Relaxed structures: Cd3Zn2S3Te2

In Cd3Zn2S3Te2, one Cd atom in 9 (site 2 of 3) was replaced by Al or Hg. All runs used one cell of 30 atoms, in which the atoms and the lattice relaxed.

Cd3Zn2S3Te2 (Cm), relaxed in r2SCAN (our DFT code):
{"group": "Cm", "cell": {"a": 13.976, "b": 4.207, "c": 10.305, "beta": 119.44}, "sites": [["Cd", "2a", 0.0934, 0.5, 0.4152], ["Cd", "2a", 0.2194, 0, 0.8215], ["Cd", "2a", 0.3768, 0, 0.562], ["S", "2a", 0.1931, 0, 0.5579], ["S", "2a", 0.3178, 0.5, 0.9712], ["S", "2a", 0.3866, 0, 0.3215], ["Te", "2a", 0.1083, 0.5, 0.1519], ["Te", "2a", 0.4972, 0.5, 0.75], ["Zn", "2a", 0.3122, 0.5, 0.195], ["Zn", "2a", 0.4952, 0.5, 0.0039]]}

Cd3Zn2S3Te2 (Cm), relaxed in PBEsol (VASP):
{"group": "Cm", "cell": {"a": 13.866, "b": 4.173, "c": 10.226, "beta": 119.45}, "sites": [["Cd", "2a", 0.0935, 0.5, 0.4149], ["Cd", "2a", 0.2191, 0, 0.821], ["Cd", "2a", 0.3773, 0, 0.5624], ["S", "2a", 0.1934, 0, 0.5579], ["S", "2a", 0.3172, 0.5, 0.9707], ["S", "2a", 0.3866, 0, 0.3216], ["Te", "2a", 0.1084, 0.5, 0.152], ["Te", "2a", 0.4974, 0.5, 0.7503], ["Zn", "2a", 0.3123, 0.5, 0.1954], ["Zn", "2a", 0.4948, 0.5, 0.0038]]}

Cd3Zn2S3Te2 (Cm), relaxed in r2SCAN+D3(BJ)-ATM (our DFT code):
{"group": "Cm", "cell": {"a": 13.918, "b": 4.189, "c": 10.261, "beta": 119.46}, "sites": [["Cd", "2a", 0.0933, 0.5, 0.4153], ["Cd", "2a", 0.2195, 0, 0.8219], ["Cd", "2a", 0.3765, 0, 0.5614], ["S", "2a", 0.1931, 0, 0.5582], ["S", "2a", 0.3179, 0.5, 0.9712], ["S", "2a", 0.3864, 0, 0.321], ["Te", "2a", 0.1086, 0.5, 0.1522], ["Te", "2a", 0.4972, 0.5, 0.7498], ["Zn", "2a", 0.3122, 0.5, 0.1951], ["Zn", "2a", 0.4953, 0.5, 0.0038]]}

Cd3Zn2S3Te2 (Cm), relaxed in HISS (our DFT code):
{"group": "Cm", "cell": {"a": 13.943, "b": 4.193, "c": 10.276, "beta": 119.43}, "sites": [["Cd", "2a", 0.0938, 0.5, 0.4153], ["Cd", "2a", 0.2189, 0, 0.8201], ["Cd", "2a", 0.3773, 0, 0.5632], ["S", "2a", 0.1935, 0, 0.5574], ["S", "2a", 0.3165, 0.5, 0.9697], ["S", "2a", 0.3877, 0, 0.3234], ["Te", "2a", 0.108, 0.5, 0.1521], ["Te", "2a", 0.4975, 0.5, 0.7498], ["Zn", "2a", 0.3123, 0.5, 0.1954], ["Zn", "2a", 0.4945, 0.5, 0.0035]]}

Al substituting for Cd (site 2 of 3) in Cd3Zn2S3Te2 (Cm), 1 in 9, relaxed in r2SCAN (our DFT code):
30
Lattice="6.9686 -6.36 -0.0147 6.9686 6.36 -0.0147 -5.0871 0 8.8591" pbc="T T T"
S 9.336 2.12 0.289
S 9.433 -2.336 0.358
S 2.464 0.216 0.373
Cd 2.988 -2.09 1.55
Cd 9.956 -0.03 1.535
Al 2.999 2.12 1.582
Te 5.729 -2.08 2.209
Te 5.587 2.12 2.165
Te 5.729 6.32 2.209
S 2.104 2.12 3.696
Cd 6.45 -4.24 3.791
S 1.986 -2.152 3.899
Cd 6.413 0.025 3.911
S 8.954 0.032 3.885
Cd 6.413 4.215 3.911
Cd 2.696 -0.026 5.093
Cd 2.696 4.266 5.093
Cd 2.724 -4.24 5.169
S 5.15 -4.24 5.98
S 5.065 -0.018 6.06
S 5.065 4.258 6.06
Zn 5.533 -2.161 7.099
Zn -1.436 0.041 7.113
Zn 5.435 2.12 7.117
Te 1.123 -4.24 7.502
Te 1.202 -0.023 7.498
Te 1.202 4.263 7.498
Zn 1.994 -2.168 8.829
Zn -4.975 0.048 8.843
Zn 1.952 2.12 8.789

Al substituting for Cd (site 2 of 3) in Cd3Zn2S3Te2 (Cm), 1 in 9, relaxed in PBEsol (VASP):
30
Lattice="6.9117 -6.3097 -0.0109 6.9117 6.3097 -0.0109 -5.041 0 8.7945" pbc="T T T"
S 9.263 2.103 0.297
S 9.357 -2.295 0.355
S 2.445 0.192 0.366
Cd 2.972 -2.077 1.548
Cd 9.884 -0.026 1.537
Al 2.971 2.103 1.572
Te 5.687 -2.06 2.192
Te 5.551 2.103 2.16
Te 5.687 6.266 2.192
S 2.079 2.103 3.689
Cd 6.392 -4.206 3.762
S 1.971 -2.135 3.874
Cd 6.359 0.023 3.885
S 8.883 0.032 3.863
Cd 6.359 4.183 3.885
Cd 2.704 -4.206 5.137
Cd 2.673 -0.024 5.06
Cd 2.673 4.23 5.06
S 5.113 -4.206 5.941
S 5.027 -0.015 6.02
S 5.027 4.222 6.02
Zn 5.489 -2.139 7.05
Zn -1.423 0.036 7.06
Zn 5.395 2.103 7.07
Te 1.116 -4.206 7.448
Te 1.193 -0.022 7.445
Te 1.193 4.229 7.445
Zn 1.939 2.103 8.731
Zn 1.988 -2.147 8.76
Zn -4.924 0.044 8.771

Al substituting for Cd (site 2 of 3) in Cd3Zn2S3Te2 (Cm), 1 in 9, relaxed in r2SCAN+D3(BJ)-ATM (our DFT code):
30
Lattice="6.9372 -6.3367 -0.019 6.9372 6.3367 -0.019 -5.0698 0 8.8155" pbc="T T T"
S 9.389 -2.326 0.349
S 9.292 2.112 0.283
S 2.452 0.214 0.368
Cd 2.974 -2.08 1.532
Cd 9.911 -0.032 1.513
Al 2.987 2.112 1.57
Te 5.702 -2.071 2.196
Te 5.563 2.112 2.153
Te 5.702 6.295 2.196
S 2.093 2.112 3.677
Cd 6.42 -4.224 3.773
S 1.977 -2.145 3.874
Cd 6.383 0.025 3.894
S 8.914 0.033 3.855
Cd 6.383 4.199 3.894
Cd 2.715 -4.224 5.136
Cd 2.681 -0.025 5.059
Cd 2.681 4.25 5.059
S 5.126 -4.224 5.952
S 5.036 -0.018 6.031
S 5.036 4.243 6.031
Zn 5.501 -2.15 7.06
Zn -1.436 0.038 7.079
Zn 5.405 2.112 7.077
Te 1.112 -4.224 7.456
Te 1.191 -0.024 7.454
Te 1.191 4.248 7.454
Zn 1.934 2.112 8.74
Zn 1.978 -2.159 8.779
Zn -4.959 0.047 8.798

Hg substituting for Cd (site 2 of 3) in Cd3Zn2S3Te2 (Cm), 1 in 9, relaxed in r2SCAN (our DFT code):
30
Lattice="6.9899 -6.3114 0.0066 6.9899 6.3114 0.0066 -5.075 0 8.9766" pbc="T T T"
S 9.382 -2.098 0.26
S 2.392 -0.006 0.254
S 9.391 2.104 0.266
Cd 3.009 -2.1 1.606
Cd 9.998 -0.004 1.612
Hg 3.104 2.104 1.602
Te 5.751 -2.106 2.249
Te -1.239 0.002 2.243
Te 5.81 2.104 2.26
Cd 6.49 -4.208 3.937
S 2.044 -2.102 3.973
Cd 6.487 -0.021 3.952
S 9.033 -0.001 3.98
S 2.043 2.104 3.982
Cd 6.487 4.229 3.952
Cd 2.713 -4.208 5.254
Cd 2.71 0.003 5.257
Cd 2.71 4.205 5.257
S 5.128 -4.208 6.095
S 5.125 -0.001 6.101
S 5.125 4.208 6.101
Zn 5.523 -2.108 7.234
Zn -1.467 0.004 7.228
Zn 5.53 2.104 7.234
Te 1.168 -4.208 7.616
Te 1.164 -0.004 7.62
Te 1.164 4.212 7.62
Zn -4.994 0.005 8.946
Zn 2.007 2.104 8.925
Zn 1.996 -2.109 8.952

Hg substituting for Cd (site 2 of 3) in Cd3Zn2S3Te2 (Cm), 1 in 9, relaxed in PBEsol (VASP):
30
Lattice="6.9357 -6.2623 0.0056 6.9357 6.2623 0.0056 -5.037 0 8.9082" pbc="T T T"
S 9.316 -2.082 0.263
S 2.38 -0.005 0.257
S 9.325 2.087 0.266
Cd 2.988 -2.085 1.595
Cd 9.923 -0.003 1.601
Hg 3.068 2.087 1.599
Te 5.706 -2.09 2.229
Te -1.23 0.002 2.223
Te 5.762 2.087 2.239
Cd 6.432 -4.175 3.903
S 2.026 -2.086 3.942
Cd 6.433 -0.019 3.915
S 8.961 -0.002 3.948
Cd 6.433 4.194 3.915
S 2.022 2.087 3.951
Cd 2.688 -4.175 5.215
Cd 2.686 0.002 5.22
Cd 2.686 4.173 5.22
S 5.088 -4.175 6.047
S 5.087 0 6.051
S 5.087 4.175 6.051
Zn 5.479 -2.091 7.174
Zn -1.457 0.003 7.169
Zn 5.486 2.087 7.172
Te 1.159 -4.175 7.556
Te 1.154 -0.004 7.561
Te 1.154 4.179 7.561
Zn 1.984 -2.092 8.883
Zn -4.951 0.005 8.877
Zn 1.994 2.087 8.859

Hg substituting for Cd (site 2 of 3) in Cd3Zn2S3Te2 (Cm), 1 in 9, relaxed in r2SCAN+D3(BJ)-ATM (our DFT code):
30
Lattice="6.9608 -6.284 0.0059 6.9608 6.284 0.0059 -5.0548 0 8.9366" pbc="T T T"
S 9.341 -2.089 0.258
S 2.38 -0.006 0.252
S 9.351 2.095 0.263
Cd 2.996 -2.091 1.595
Cd 9.957 -0.004 1.6
Hg 3.093 2.095 1.589
Te 5.726 -2.097 2.241
Te -1.235 0.002 2.235
Te 5.787 2.095 2.251
Cd 6.465 -4.189 3.923
Cd 6.462 -0.022 3.94
Cd 6.462 4.211 3.94
S 2.037 -2.093 3.953
S 8.998 -0.002 3.959
S 2.037 2.095 3.959
Cd 2.703 -4.189 5.228
Cd 2.7 0.003 5.231
Cd 2.7 4.186 5.231
S 5.106 -4.189 6.071
S 5.103 -0.001 6.077
S 5.103 4.19 6.077
Zn 5.498 -2.099 7.2
Zn -1.463 0.004 7.195
Zn 5.505 2.095 7.2
Te 1.161 -4.189 7.579
Te 1.156 -0.004 7.583
Te 1.156 4.193 7.583
Zn 1.984 -2.1 8.912
Zn -4.977 0.005 8.906
Zn 1.996 2.095 8.885

Hg substituting for Cd (site 2 of 3) in Cd3Zn2S3Te2 (Cm), 1 in 9, relaxed in HISS (our DFT code):
30
Lattice="6.9723 -6.2888 0.0069 6.9723 6.2888 0.0069 -5.0619 0 8.948" pbc="T T T"
S 9.373 -2.096 0.277
S 2.401 0 0.271
S 9.377 2.096 0.279
Cd 3.003 -2.092 1.613
Cd 9.975 -0.004 1.62
Hg 3.078 2.096 1.615
Te 5.734 -2.097 2.244
Te -1.238 0.001 2.237
Te 5.774 2.096 2.249
Cd 6.472 -4.193 3.912
Cd 6.469 -0.014 3.926
Cd 6.469 4.207 3.926
S 2.03 -2.096 3.964
S 9.002 0 3.971
S 2.031 2.096 3.969
Cd 2.702 -4.193 5.237
Cd 2.7 0.001 5.237
Cd 2.7 4.191 5.237
S 5.112 -4.193 6.059
S 5.109 -0.001 6.064
S 5.109 4.194 6.064
Zn 5.512 -2.101 7.21
Zn -1.46 0.005 7.203
Zn 5.516 2.096 7.209
Te 1.171 -4.193 7.591
Te 1.17 -0.004 7.593
Te 1.17 4.197 7.593
Zn 2.002 -2.102 8.928
Zn -4.971 0.006 8.921
Zn 2.008 2.096 8.905
